Computed properties of SrPbLa2CoTe2O12 (R3)

This crystal was derived from Ba2La2CoTe2O12 (R-3) by replacing 50% of the Ba by Sr in an ordered pattern, then replacing Ba by Pb.

Our DFT code relaxed the cell in HSE06, with our DFT code's soft PAW datasets, plane waves to 420 eV, Gaussian smearing of 0.02 eV. A copy was also relaxed with r2SCAN (our DFT code) and the machine-learned potential MACE-MPA-0.

Computing times, on virtual CPUs of a shared AMD EPYC server
Method | k-points | One run
HSE06 (our DFT code) | 4×4×4 | 2.1 min on 6 CPUs
r2SCAN (our DFT code) | 4×4×4 | 2.6 min on 1 CPU
r2SCAN+rVV10 (our DFT code) | 4×4×4 | 87 s on 1 CPU
r2SCAN50 (VASP) | 2×2×2 | not given
MACE-MPA-0 | n/a | under 1 s on 1 CPU
PBEsol+DMFT (w2dynamics) | 8×8×8 | not given
One run is the wall time to compute the 19-atom cell from scratch, at fixed geometry with those k-points, plus any analysis of its bands, orbitals and charges, which differs between methods. DMFT's k-points and times are for primitive cells, which can have fewer atoms, and one run covers its bands and all the iterations of its loop.

Spin-orbit coupling is left out of the properties listed below, though the crystal holds Pb and Te. The spins were started parallel, and another order may lie lower.

data_SrPbLa2CoTe2O12
_symmetry_space_group_name_H-M 'R3'
_symmetry_Int_Tables_number 146
_cell_length_a 5.67
_cell_length_b 5.67
_cell_length_c 27.126
_cell_angle_alpha 90
_cell_angle_beta 90
_cell_angle_gamma 120
loop_
_atom_site_label
_atom_site_fract_x
_atom_site_fract_y
_atom_site_fract_z
O1 0.106 0.3385 0.216
O2 0.0055 0.5715 0.1172
O3 0.0332 0.5873 0.2953
O4 0.1118 0.3647 0.0385
Co1 0 0 0.9995
Te1 0 0 0.4164
Te2 0 0 0.5836
Sr1 0 0 0.1426
Pb1 0 0 0.8569
La1 0 0 0.289
La2 0 0 0.7106

Band gap (eV): HSE06 gives 3.78, r2SCAN gives 1.62
Formation energy (eV/atom): HSE06 gives −2.072, r2SCAN gives −2.182
Spin moment per atom (μB): HSE06 gives 0.16, r2SCAN gives 0.16
Volume per atom (Å³): HSE06 gives 13.25, r2SCAN gives 13.21, MACE-MPA-0 gives 13.68

In VASP, PBEsol converged to another spin state. r2SCAN50 typically makes a semiconductor's gap 2.2 eV too wide. The hybrid r2SCAN50 in the program VASP disagrees on the band gap, giving 7.24 eV. PBEsol in our DFT code disagrees on the band gap, giving 0.28 eV. Dynamical mean-field theory (PBEsol+DMFT in w2dynamics; U = 8.1 eV and J = 0.88 eV on Co d; a static U of 8 eV on O p and 2 eV on Te p; no 4f states) describes the paramagnet at 600 K. Such results depend on U and J, and a gap is typically 0.6 eV off. The paramagnet is an insulator, whose states are 90% Co d just below the gap and 2% just above. It has a gap of about 3.0 eV and unscreened d moments of up to 2.9 μB.

At 0 K, MACE-MPA-0 finds no imaginary vibration in a supercell of 76 atoms.